Crystal record: Hf2ZrSnO8 (C2/m)

Hf2ZrSnO8 was built from Hf2ZrTiO8 (C2/m; itself made from HfO2 by substitution) by replacing Ti by Sn.

PBEsol: plane-wave DFT (VASP), gave the structure
MACE-MPA-0: machine-learned potential, relaxed for itself
r2SCAN+rVV10: meta-GGA DFT (VASP), at the PBEsol geometry

Computing times, on virtual CPUs of a shared server
Method | k-points | One run
PBEsol (VASP) | 9×9×5 | 3.1 min on 12 CPUs
r2SCAN+rVV10 (VASP) | 9×9×5 | 12 min on 8 CPUs
MACE-MPA-0 | n/a | under 1 s on 1 CPU
One run is the wall time to compute the 12-atom cell from scratch, at fixed geometry with those k-points, plus any analysis of its bands, orbitals and charges, which differs between methods.

A machine-learned potential finds that this structure, once disturbed, distorts and gains at least 107 meV per atom. In PBEsol, the conduction edge lies off the points of symmetry and was only roughly located, which at times puts the electron mass 10% or more off.

The crystal is monoclinic (C2/m). Its primitive cell in POSCAR format:
Hf2ZrSnO8
1.0
5.9718 -1.7716 -0.0091
5.9718 1.7716 -0.0091
-1.0949 0 6.0935
O Sn Zr Hf
8 1 1 2
Direct
0.936 0.936 0.8151
0.8138 0.8138 0.4434
0.4365 0.4365 0.3086
0.3096 0.3096 0.9329
0.6904 0.6904 0.0671
0.5635 0.5635 0.6914
0.1862 0.1862 0.5566
0.064 0.064 0.1849
0.5 0.5 0
0 0 0.5
0.7497 0.7497 0.7499
0.2503 0.2503 0.2501

Hf has 8 O at 2.16 to 2.20 Å; Zr has 8 O at 2.19 to 2.22 Å; Sn has 8 O at 2.17 to 2.24 Å.

At 0 K, MACE-MPA-0 finds no imaginary vibration at the zone centre.

Property | Method and value
Band gap (eV) | PBEsol gives 2.42, r2SCAN+rVV10 gives 2.97
Formation energy (eV/atom) | PBEsol gives −3.063
Volume per atom (Å³) | PBEsol gives 10.74, MACE-MPA-0 gives 11.12
Bulk modulus (GPa) | MACE-MPA-0 gives 240
Harmonic-mean electron mass (m_e) | PBEsol gives 1.248

In PBEsol the gap is nearly direct; the valence edge is mainly O p.